MnCo4Ni3 (P-4m2)

The starting structure is that of Ni3Fe (Pm-3m), with half of the Ni replaced by Co and Fe replaced by equal parts of Mn and Co in one ordered arrangement.

How was it computed?
Structure relaxed by PBE in the program Quantum ESPRESSO. Also run on that structure: PBEsol (GPAW). Relaxed separately: the machine-learned potential MACE-MPA-0.

Computing times, on virtual CPUs of a shared server
Method | k-points | One run
PBE (Quantum ESPRESSO) | 10×10×5 | 4.4 min on 8 CPUs
PBEsol (GPAW) | 10×10×5 | not given
revTPSS (VASP) | 10×10×5 | not given
MACE-MPA-0 | n/a | under 1 s on 1 CPU
One run is the wall time to compute the 8-atom cell from scratch, at fixed geometry with those k-points, plus any analysis of its bands, orbitals and charges, which differs between methods.

The density of states is a broadened average over interpolated bands, and can be 20% or more from the value at the Fermi level itself. The formation energy's elemental references include antiferromagnetic fcc Mn. Bulk MnCo4Ni3 was computed with parallel spins. At its relaxed geometry under PBE, one antiparallel start ends about 100 meV per magnetic atom higher, and no other order was tried.

Where are the atoms?
The crystal is tetragonal, P-4m2 (No. 115), with a = 3.554 Å, c = 7.050 Å. Its sites are Mn 1d (0, 0, 1/2); Co 1a (0, 0, 0), 2g (0, 1/2, 0.242), 1c (1/2, 1/2, 1/2); Ni 1b (1/2, 1/2, 0), 2g (1/2, 0, 0.244).

What is known of its stability?
At 0 K, MACE-MPA-0 finds no imaginary vibration in a supercell of 32 atoms.

What does the calculation predict?
Formation energy (eV/atom): PBE gives 0.005, MACE-MPA-0 gives 0.000
Spin moment per atom (μB): PBE gives 1.48, PBEsol gives 1.43
Volume per atom (Å³): PBE gives 11.13, MACE-MPA-0 gives 11.19
Bulk modulus (GPa): MACE-MPA-0 gives 178
Density of states at E_F (states/eV per atom): PBE gives 1.02, PBEsol gives 1.13

It has no band gap in PBE, and the states at the Fermi level are mainly Co d and Ni d.